Relaxed structures: CdZnTe2

In CdZnTe2, one Zn atom in 7 was replaced by Ag or Sb. All runs used one cell of 28 atoms, in which the atoms and the lattice relaxed.

Ag substituting for Zn in CdZnTe2 (R3m), 1 in 7, relaxed in PBE (GPAW):
{"group": "R3", "cell": {"a": 11.932, "c": 22.217}, "sites": [["Ag", "3a", 0, 0, 0.253], ["Cd", "3a", 0, 0, 0.7485], ["Cd", "9b", 0.0483, 0.2409, 0.415], ["Cd", "9b", 0.1429, 0.7129, 0.7475], ["Te", "3a", 0, 0, 0.1278], ["Te", "3a", 0, 0, 0.6207], ["Te", "9b", 0.0492, 0.2462, 0.2882], ["Te", "9b", 0.0499, 0.2385, 0.7977], ["Te", "9b", 0.1394, 0.7109, 0.6197], ["Te", "9b", 0.1435, 0.7143, 0.1299], ["Zn", "9b", 0.0431, 0.2368, 0.9182], ["Zn", "9b", 0.1451, 0.716, 0.2505]]}

Sb substituting for Zn in CdZnTe2 (R3m), 1 in 7, relaxed in PBE (GPAW):
{"group": "R3", "cell": {"a": 12.128, "c": 22.249}, "sites": [["Cd", "3a", 0, 0, 0.7493], ["Cd", "9b", 0.0487, 0.2421, 0.4163], ["Cd", "9b", 0.1347, 0.7162, 0.7491], ["Sb", "3a", 0, 0, 0.2502], ["Te", "3a", 0, 0, 0.1217], ["Te", "3a", 0, 0, 0.6211], ["Te", "9b", 0.0472, 0.2357, 0.7981], ["Te", "9b", 0.0554, 0.2689, 0.2884], ["Te", "9b", 0.1374, 0.7073, 0.6208], ["Te", "9b", 0.1454, 0.7137, 0.1291], ["Zn", "9b", 0.0378, 0.2274, 0.9182], ["Zn", "9b", 0.1434, 0.7051, 0.2493]]}
